Relaxed structures: In2SSe2

In a sheet of In2SSe2, one Se atom in 8 (site 1 of 2) was replaced by As or Te. All runs used one cell of 20 atoms, in which the atoms and the in-plane lattice relaxed.

A sheet of In2SSe2, relaxed in HSE06:
20
Lattice="6.8707 3.9891 0 -6.8707 3.9891 0 0 0 20.7036" pbc="T T F"
Se 1.702 1.995 6.463
Se 1.702 5.984 6.463
Se -1.458 3.989 7.378
Se 5.413 3.989 7.378
In -3.979 3.989 7.597
In 2.891 3.989 7.597
In -0.096 1.995 8.598
In -0.096 5.984 8.598
S -5.492 3.989 9.647
S 1.379 3.989 9.647
S -1.181 1.995 11.056
S -1.181 5.984 11.056
In -6.577 3.989 12.106
In 0.293 3.989 12.106
In -2.694 1.995 13.107
In -2.694 5.984 13.107
Se 1.656 1.995 13.326
Se 1.656 5.984 13.326
Se -1.505 3.989 14.241
Se 5.366 3.989 14.241

A sheet of In2SSe2, relaxed in PBEsol:
20
Lattice="6.8169 3.9548 0 -6.8169 3.9548 0 0 0 20.7036" pbc="T T F"
Se 1.733 1.977 6.478
Se 1.733 5.932 6.478
Se -1.38 3.955 7.338
Se 5.437 3.955 7.338
In -3.89 3.955 7.639
In 2.927 3.955 7.639
In -0.048 1.977 8.608
In -0.048 5.932 8.608
S -5.401 3.955 9.691
S 1.416 3.955 9.691
S -1.22 1.977 11.013
S -1.22 5.932 11.013
In -6.573 3.955 12.096
In 0.244 3.955 12.096
In -2.731 1.977 13.064
In -2.731 5.932 13.064
Se 1.576 1.977 13.365
Se 1.576 5.932 13.365
Se -1.536 3.955 14.226
Se 5.28 3.955 14.226

A sheet of In2SSe2, relaxed in r2SCAN:
20
Lattice="6.8609 3.9856 0 -6.8609 3.9856 0 0 0 20.7036" pbc="T T F"
Se 1.783 1.993 6.487
Se 1.783 5.978 6.487
Se -1.383 3.986 7.357
Se 5.477 3.986 7.357
In -3.899 3.986 7.647
In 2.961 3.986 7.647
In -0.032 1.993 8.603
In -0.032 5.978 8.603
S -5.422 3.986 9.699
S 1.439 3.986 9.699
S -1.242 1.993 11.004
S -1.242 5.978 11.004
In -6.631 3.986 12.101
In 0.23 3.986 12.101
In -2.764 1.993 13.057
In -2.764 5.978 13.057
Se 1.581 1.993 13.346
Se 1.581 5.978 13.346
Se -1.586 3.986 14.217
Se 5.275 3.986 14.217

As substituting for Se (site 1 of 2) in a sheet of In2SSe2, 1 in 8, spin-polarized, relaxed in HSE06:
20
Lattice="6.917 4.0093 0 -6.917 4.0093 0 0 0 20.7036" pbc="T T F"
Se 1.702 6.014 6.435
Se 1.671 2.005 6.461
Se -1.514 4.011 7.409
Se 5.403 4.007 7.409
In -4.046 4.014 7.581
In 2.871 4.004 7.581
In -0.136 2.005 8.612
In -0.098 6.014 8.561
S -5.568 4 9.618
S 1.349 4.018 9.618
S -1.209 2.005 11.076
S -1.154 6.014 11.107
In -6.633 3.943 12.137
In 0.284 4.075 12.137
As 1.752 2.005 12.916
In -2.684 2.005 13.126
In -2.618 6.014 13.221
Se 1.713 6.014 13.41
Se -1.464 3.978 14.311
Se 5.453 4.04 14.311

As substituting for Se (site 1 of 2) in a sheet of In2SSe2, 1 in 8, spin-polarized, relaxed in PBEsol:
20
Lattice="6.8571 3.9795 0 -6.8571 3.9795 0 0 0 20.7036" pbc="T T F"
Se 1.735 1.99 6.491
Se 1.762 5.969 6.467
Se -1.4 3.978 7.372
Se 5.458 3.981 7.372
In -3.922 3.984 7.64
In 2.935 3.975 7.64
In -0.054 1.99 8.633
In -0.027 5.969 8.582
S -5.441 3.975 9.678
S 1.416 3.984 9.678
S -1.248 1.99 11.024
S -1.202 5.969 11.03
In -6.641 3.901 12.124
In 0.216 4.058 12.124
As 1.589 1.99 13.006
In -2.733 1.99 13.08
In -2.72 5.969 13.116
Se 1.614 5.969 13.447
Se -1.539 3.973 14.267
Se 5.318 3.986 14.267

As substituting for Se (site 1 of 2) in a sheet of In2SSe2, 1 in 8, spin-polarized, relaxed in r2SCAN:
20
Lattice="6.9079 4.0073 0 -6.9079 4.0073 0 0 0 20.7036" pbc="T T F"
Se 1.756 2.004 6.487
Se 1.783 6.011 6.465
Se -1.433 4.009 7.388
Se 5.475 4.006 7.388
In -3.962 4.012 7.631
In 2.946 4.003 7.631
In -0.067 2.004 8.619
In -0.036 6.011 8.575
S -5.491 4.001 9.672
S 1.417 4.013 9.672
S -1.272 2.004 11.022
S -1.214 6.011 11.05
In -6.688 3.939 12.129
In 0.22 4.076 12.129
As 1.654 2.004 12.957
In -2.751 2.004 13.081
In -2.703 6.011 13.159
Se 1.64 6.011 13.42
Se -1.551 3.984 14.281
Se 5.357 4.031 14.281

Te substituting for Se (site 1 of 2) in a sheet of In2SSe2, 1 in 8, relaxed in HSE06:
20
Lattice="6.957 4.0149 0 -6.957 4.0149 0 0 0 20.7036" pbc="T T F"
Se 1.712 2.007 6.469
Se 1.726 6.022 6.468
Se -1.514 4.018 7.387
Se 5.443 4.012 7.387
In -4.047 4.02 7.596
In 2.91 4.009 7.596
In -0.129 2.007 8.581
In -0.108 6.022 8.565
S -5.602 4.018 9.616
S 1.355 4.012 9.616
S -1.18 2.007 11.036
S -1.168 6.022 11.049
In -6.658 3.999 12.083
In 0.299 4.031 12.083
In -2.71 2.007 13.081
In -2.633 6.022 13.121
Se 1.713 6.022 13.263
Te 1.669 2.007 13.58
Se -1.496 3.993 14.229
Se 5.461 4.037 14.229

Te substituting for Se (site 1 of 2) in a sheet of In2SSe2, 1 in 8, relaxed in PBEsol:
20
Lattice="6.9032 3.9791 0 -6.9032 3.9791 0 0 0 20.7036" pbc="T T F"
Se 1.735 1.99 6.479
Se 1.749 5.969 6.479
Se -1.442 3.983 7.346
Se 5.461 3.976 7.346
In -3.965 3.984 7.634
In 2.939 3.974 7.634
In -0.086 1.99 8.588
In -0.067 5.969 8.576
S -5.516 3.983 9.655
S 1.387 3.975 9.655
S -1.215 1.99 11
S -1.205 5.969 11.009
In -6.648 3.966 12.073
In 0.255 3.992 12.073
In -2.74 1.99 13.051
In -2.665 5.969 13.083
Se 1.637 5.969 13.304
Te 1.6 1.99 13.609
Se -1.518 3.958 14.221
Se 5.385 4 14.221

Te substituting for Se (site 1 of 2) in a sheet of In2SSe2, 1 in 8, relaxed in r2SCAN:
20
Lattice="6.9502 4.0114 0 -6.9502 4.0114 0 0 0 20.7036" pbc="T T F"
Se 1.787 2.006 6.489
Se 1.801 6.017 6.489
Se -1.445 4.015 7.366
Se 5.505 4.008 7.366
In -3.974 4.017 7.641
In 2.976 4.006 7.641
In -0.069 2.006 8.585
In -0.049 6.017 8.569
S -5.537 4.016 9.665
S 1.413 4.007 9.665
S -1.238 2.006 10.991
S -1.224 6.017 10.999
In -6.71 3.997 12.08
In 0.24 4.026 12.08
In -2.776 2.006 13.041
In -2.702 6.017 13.067
Se 1.642 6.017 13.285
Te 1.606 2.006 13.599
Se -1.574 3.993 14.209
Se 5.376 4.03 14.209
